Tetragonal Au10ZnAgSb2 from first principles

Au10ZnAgSb2 was built from Au5AgSb (P4/mmm) by replacing 50% of the Ag by Zn in an ordered pattern.

We optimised the atoms and lattice with plane-wave r2SCAN in VASP, keeping the symmetry. For comparison we relaxed it with PBEsol (VASP) and the machine-learned potential PET-MAD-S 1.6.

Computing times, on virtual CPUs of a shared Intel Xeon server
Method | k-points | One run
r2SCAN (VASP) | 6×6×6 | 4 min on 6 CPUs
PBEsol (VASP) | 6×6×6 | 3.9 min on 2 CPUs
OFR2 (VASP) | 6×6×6 | 2.8 min on 6 CPUs
PET-MAD-S 1.6 | n/a | under 1 s on 1 CPU
One run is the wall time to compute the 14-atom cell from scratch, at fixed geometry with those k-points, plus any analysis of its bands, orbitals and charges, which differs between methods.

The density of states is a broadened average over interpolated bands, and can be 20% or more from the value at the Fermi level itself. The k-mesh alone can make changes of about 3% in the density of states, so its trend here is hardly resolved.

{"space_group": "I4/mmm (No. 139)", "abc_angstrom": [5.798, 5.798, 16.235], "angles": [90, 90, 90], "sites": [["Zn", "2a", 0, 0, 0], ["Ag", "2b", 0, 0, 0.5], ["Sb", "4e", 0, 0, 0.2512], ["Au", "4c", 0, 0.5, 0], ["Au", "16m", 0.2475, 0.2475, 0.126]]}

At 0 K, PET-MAD-S 1.6 finds no imaginary vibration in a supercell of 56 atoms.

Method | Formation energy (eV/atom) | Volume per atom (Å³) | Bulk modulus (GPa) | Density of states within 0.4 eV of E_F (states/eV per atom)
r2SCAN | 0.008 | 19.49 | n/a | 0.38
PBEsol | 0.001 | 18.91 | n/a | 0.40
PET-MAD-S 1.6 | 0.002 | 19.61 | 99 | n/a

It has no band gap in r2SCAN.